Relaxed structures: TaW2S4Se2

Biaxial strain was applied to TaW2S4Se2 in the (0001) plane. Positive strain is tensile. Indices refer to the conventional cell of the ordered crystal (P3m1). The atoms and the rest of the lattice relaxed, so that the only stress is the imposed one.

TaW2S4Se2 (P3m1), unstable to distortion according to a learned potential, relaxed in r2SCAN+D3(BJ) (VASP):
{"group": "P3m1", "cell": {"a": 3.259, "c": 19.362}, "sites": [["S", "1a", 0, 0, 0.5927], ["S", "1a", 0, 0, 0.7509], ["S", "1b", "1/3", "2/3", 0.2759], ["S", "1b", "1/3", "2/3", 0.434], ["Se", "1b", "1/3", "2/3", 0.0889], ["Se", "1b", "1/3", "2/3", 0.9107], ["Ta", "1a", 0, 0, 0.9997], ["W", "1a", 0, 0, 0.3549], ["W", "1b", "1/3", "2/3", 0.6718]]}

TaW2S4Se2 (P3m1), +0.75% biaxial strain in the (0001) plane, relaxed in r2SCAN+D3(BJ) (VASP):
{"group": "P3m1", "cell": {"a": 3.283, "c": 19.317}, "sites": [["S", "1a", 0, 0, 0.5928], ["S", "1a", 0, 0, 0.7506], ["S", "1b", "1/3", "2/3", 0.2761], ["S", "1b", "1/3", "2/3", 0.4339], ["Se", "1b", "1/3", "2/3", 0.0887], ["Se", "1b", "1/3", "2/3", 0.9109], ["Ta", "1a", 0, 0, 0.9997], ["W", "1a", 0, 0, 0.355], ["W", "1b", "1/3", "2/3", 0.6717]]}

TaW2S4Se2 (P3m1), +0.75% biaxial strain in the (0001) plane, relaxed in rev-vdW-DF2 (VASP):
{"group": "P3m1", "cell": {"a": 3.282, "c": 19.336}, "sites": [["S", "1a", 0, 0, 0.592], ["S", "1a", 0, 0, 0.7513], ["S", "1b", "1/3", "2/3", 0.2758], ["S", "1b", "1/3", "2/3", 0.435], ["Se", "1b", "1/3", "2/3", 0.0895], ["Se", "1b", "1/3", "2/3", 0.9094], ["Ta", "1a", 0, 0, 0.9994], ["W", "1a", 0, 0, 0.3553], ["W", "1b", "1/3", "2/3", 0.6717]]}

TaW2S4Se2 (P3m1), +1.5% biaxial strain in the (0001) plane, relaxed in r2SCAN+D3(BJ) (VASP):
{"group": "P3m1", "cell": {"a": 3.308, "c": 19.278}, "sites": [["S", "1a", 0, 0, 0.593], ["S", "1a", 0, 0, 0.7503], ["S", "1b", "1/3", "2/3", 0.2765], ["S", "1b", "1/3", "2/3", 0.4338], ["Se", "1b", "1/3", "2/3", 0.0884], ["Se", "1b", "1/3", "2/3", 0.9111], ["Ta", "1a", 0, 0, 0.9997], ["W", "1a", 0, 0, 0.3551], ["W", "1b", "1/3", "2/3", 0.6716]]}

TaW2S4Se2 (P3m1), +1.5% biaxial strain in the (0001) plane, relaxed in rev-vdW-DF2 (VASP):
{"group": "P3m1", "cell": {"a": 3.306, "c": 19.286}, "sites": [["S", "1a", 0, 0, 0.5922], ["S", "1a", 0, 0, 0.751], ["S", "1b", "1/3", "2/3", 0.2761], ["S", "1b", "1/3", "2/3", 0.4349], ["Se", "1b", "1/3", "2/3", 0.0892], ["Se", "1b", "1/3", "2/3", 0.9097], ["Ta", "1a", 0, 0, 0.9994], ["W", "1a", 0, 0, 0.3554], ["W", "1b", "1/3", "2/3", 0.6716]]}

TaW2S4Se2 (P3m1), +2.25% biaxial strain in the (0001) plane, relaxed in r2SCAN+D3(BJ) (VASP):
{"group": "P3m1", "cell": {"a": 3.332, "c": 19.244}, "sites": [["S", "1a", 0, 0, 0.5931], ["S", "1a", 0, 0, 0.7499], ["S", "1b", "1/3", "2/3", 0.2769], ["S", "1b", "1/3", "2/3", 0.4337], ["Se", "1b", "1/3", "2/3", 0.088], ["Se", "1b", "1/3", "2/3", 0.9114], ["Ta", "1a", 0, 0, 0.9997], ["W", "1a", 0, 0, 0.3552], ["W", "1b", "1/3", "2/3", 0.6715]]}

TaW2S4Se2 (P3m1), +2.25% biaxial strain in the (0001) plane, relaxed in rev-vdW-DF2 (VASP):
{"group": "P3m1", "cell": {"a": 3.331, "c": 19.241}, "sites": [["S", "1a", 0, 0, 0.5923], ["S", "1a", 0, 0, 0.7508], ["S", "1b", "1/3", "2/3", 0.2764], ["S", "1b", "1/3", "2/3", 0.4348], ["Se", "1b", "1/3", "2/3", 0.0889], ["Se", "1b", "1/3", "2/3", 0.9098], ["Ta", "1a", 0, 0, 0.9993], ["W", "1a", 0, 0, 0.3556], ["W", "1b", "1/3", "2/3", 0.6715]]}

TaW2S4Se2 (P3m1), +2.25% biaxial strain in the (0001) plane, other dimensions held, relaxed in r2SCAN+D3(BJ) (VASP):
{"group": "P3m1", "cell": {"a": 3.332, "c": 19.364}, "sites": [["S", "1a", 0, 0, 0.5937], ["S", "1a", 0, 0, 0.7497], ["S", "1b", "1/3", "2/3", 0.2775], ["S", "1b", "1/3", "2/3", 0.4334], ["Se", "1b", "1/3", "2/3", 0.0872], ["Se", "1b", "1/3", "2/3", 0.9116], ["Ta", "1a", 0, 0, 0.9994], ["W", "1a", 0, 0, 0.3554], ["W", "1b", "1/3", "2/3", 0.6717]]}

TaW2S4Se2 (P3m1), +2.25% biaxial strain in the (0001) plane, other dimensions held, relaxed in rev-vdW-DF2 (VASP):
{"group": "P3m1", "cell": {"a": 3.331, "c": 19.395}, "sites": [["S", "1a", 0, 0, 0.593], ["S", "1a", 0, 0, 0.7503], ["S", "1b", "1/3", "2/3", 0.2772], ["S", "1b", "1/3", "2/3", 0.4345], ["Se", "1b", "1/3", "2/3", 0.0879], ["Se", "1b", "1/3", "2/3", 0.9101], ["Ta", "1a", 0, 0, 0.999], ["W", "1a", 0, 0, 0.3558], ["W", "1b", "1/3", "2/3", 0.6716]]}
